MgTiInC (P-6m2)

MgTiInC was derived from MgZrInC (P-6m2; itself made from Sc2InC by substitution) by replacing Zr by Ti.

Method
We optimised the atoms and lattice with plane-wave r2SCAN in VASP, keeping the symmetry. For comparison we relaxed it with PBEsol (VASP) and the machine-learned potential SevenNet-l3i5.

Computing times, on virtual CPUs of a shared Intel Xeon server
Method | k-points | One run
r2SCAN (VASP) | 13×13×3 | not given
r2SCAN (GPAW) | 13×13×3 | 2.2 min on 8 CPUs
PBEsol (VASP) | 13×13×3 | not given
SevenNet-l3i5 | n/a | under 1 s on 1 CPU
One run is the wall time to compute the 8-atom cell from scratch, at fixed geometry with those k-points, plus any analysis of its bands, orbitals and charges, which differs between methods.

The formation energy's elemental references include diamond-cubic C. The density of states is a broadened average over interpolated bands, and can be 20% or more from the value at the Fermi level itself.

Properties
Property | Method and value
Formation energy (eV/atom) | r2SCAN gives −0.385, PBEsol gives −0.287, SevenNet-l3i5 gives −0.240
Volume per atom (Å³) | r2SCAN gives 16.25, PBEsol gives 15.96, SevenNet-l3i5 gives 16.62
Bulk modulus (GPa) | SevenNet-l3i5 gives 71
Density of states at E_F (states/eV per atom) | r2SCAN gives 0.29, PBEsol gives 0.31

It has no band gap in r2SCAN, and the states at the Fermi level are mainly Ti d and In p.

Stability
At 0 K, SevenNet-l3i5 finds a vibration that is very soft or unstable.

Structure
The crystal is hexagonal (P-6m2). Its primitive cell in JSON:
{"lattice_angstrom": [[3.218, 0.0, 0.0], [-1.609, 2.7868, 0.0], [0.0, 0.0, 14.4938]], "species": ["C", "C", "Mg", "Mg", "Ti", "Ti", "In", "In"], "fractional": [[0.0, 0.0, 0.268], [0.0, 0.0, 0.732], [0.3333, 0.6667, 0.8244], [0.3333, 0.6667, 0.1756], [0.6667, 0.3333, 0.331], [0.6667, 0.3333, 0.669], [0.6667, 0.3333, 0.0], [0.3333, 0.6667, 0.5]]}